Cubic KNaLiAlH6 from first principles

This crystal was modelled from K2LiAlH6 (Fm-3m) by replacing 50% of the K by Na in an ordered pattern.

The geometry is from r2SCAN (our DFT code, 500 eV cutoff) under symmetry constraints. Single-point runs followed with the hybrid HSE06 (VASP). Values from PBEsol (our DFT code) follow a separate relaxation.

Computing times, on virtual CPUs of a shared Intel Xeon server
Method | k-points | One run
r2SCAN (our DFT code) | 6×6×6 | 40 s on 1 CPU
PBEsol (our DFT code) | 6×6×6 | 24 s on 1 CPU
r2SCAN+D3(BJ)-ATM (our DFT code) | 6×6×6 | 33 s on 1 CPU
TASK (GPAW) | 6×6×6 | not given
HSE06 (VASP) | 3×3×3 | not given
DD-PBE0 (our DFT code) | 3×3×3 | 32 s on 1 CPU
RPA@r2SCAN (VASP) | n/a | not given
One run is the wall time to compute the 10-atom cell from scratch, at fixed geometry with those k-points, plus any analysis of its bands, orbitals and charges, which differs between methods. One run of DD-PBE0 (our DFT code) leaves out the run for its permittivity. The RPA's time for a cell covers about twenty starts of its program, on the primitive cell and several k-meshes, which count as one run.

Property | r2SCAN | HSE06 | PBEsol
Band gap (eV) | 3.16 | 3.58 | 2.36
Formation energy (eV/atom) | −0.323 | n/a | −0.274
Volume per atom (Å³) | 10.76 | n/a | 10.58
Mean static permittivity | 11.9 | n/a | 11.6
Bulk modulus (GPa) | n/a | n/a | 34
Harmonic-mean electron mass (m_e) | 0.504 | n/a | 0.506

In r2SCAN the gap is indirect; the valence edge is mainly H s. TASK in the program GPAW disagrees on the band gap, giving 4.96 eV. The hybrid DD-PBE0 in our DFT code disagrees on the band gap, giving 4.68 eV. The cohesive energies that follow leave out zero-point motion and spin-orbit coupling. Auxiliary-field quantum Monte Carlo (AFQMC, in our DFT code with VASP) gives a cohesive energy of 2.47 ± 0.05 eV/atom at the r2SCAN geometry, while PBEsol gives 2.42, r2SCAN gives 2.43, Hartree-Fock gives 1.75 and the RPA on Hartree-Fock's orbitals gives 2.30.

At 0 K, r2SCAN finds no imaginary vibration at the zone centre. The RPA's numerical error is about 5 meV per atom in a crystal with a clear gap and 15 in one without, or at times three times that, so it doesn't resolve smaller differences. In RPA@r2SCAN (VASP), at the r2SCAN geometry, this crystal's formation energy from the elements is −0.336 eV/atom.

The crystal is cubic (F-43m). Its primitive cell in fractional coordinates:
a, b, c = 5.338, 5.338, 5.338 Å; α, β, γ = 60°, 60°, 60°
H 0.733 0.267 0.267
H 0.267 0.733 0.733
H 0.267 0.733 0.267
H 0.733 0.267 0.733
H 0.267 0.267 0.733
H 0.733 0.733 0.267
Li 0 0 0
Al 0.5 0.5 0.5
Na 0.25 0.25 0.25
K 0.75 0.75 0.75

Li has 6 H at 2.02 Å; Al has 6 H at 1.76 Å.